Relaxed structures: Pd5AuSn4

In Pd5AuSn4, every Sn atom was replaced by In or Bi. Each began in the structure of Pd5AuSn4, and the atoms and the lattice relaxed within its symmetry.

Pd5AuSn4 (Immm), unstable to distortion according to a learned potential, relaxed in PBEsol (VASP):
{"group": "Immm", "cell": {"a": 3.611, "b": 8.457, "c": 12.312}, "sites": [["Au", "2d", 0, 0.5, 0], ["Pd", "2a", 0, 0, 0], ["Pd", "8l", 0, 0.2184, 0.1638], ["Sn", "4h", 0, 0.2554, 0.5], ["Sn", "4j", 0, 0.5, 0.2636]]}

Pd5AuIn4 (Immm), unstable to distortion according to a learned potential, relaxed in PBEsol (VASP):
{"group": "Immm", "cell": {"a": 3.628, "b": 8.526, "c": 11.962}, "sites": [["Au", "2d", 0, 0.5, 0], ["In", "4h", 0, 0.2486, 0.5], ["In", "4j", 0, 0.5, 0.289], ["Pd", "2a", 0, 0, 0], ["Pd", "8l", 0, 0.2382, 0.1627]]}

Pd5AuBi4 (Immm), held on the lattice of Pd5AuSn4, relaxed in r2SCAN (VASP):
{"group": "Immm", "cell": {"a": 3.629, "b": 8.482, "c": 12.539}, "sites": [["Au", "2d", 0, 0.5, 0], ["Bi", "4h", 0, 0.2569, 0.5], ["Bi", "4j", 0, 0.5, 0.2342], ["Pd", "2a", 0, 0, 0], ["Pd", "8l", 0, 0.1953, 0.1706]]}

Pd5AuBi4 (Immm), held on the lattice of Pd5AuSn4, relaxed in PBEsol (VASP):
{"group": "Immm", "cell": {"a": 3.611, "b": 8.458, "c": 12.311}, "sites": [["Au", "2d", 0, 0.5, 0], ["Bi", "4h", 0, 0.2562, 0.5], ["Bi", "4j", 0, 0.5, 0.2367], ["Pd", "2a", 0, 0, 0], ["Pd", "8l", 0, 0.1977, 0.1706]]}
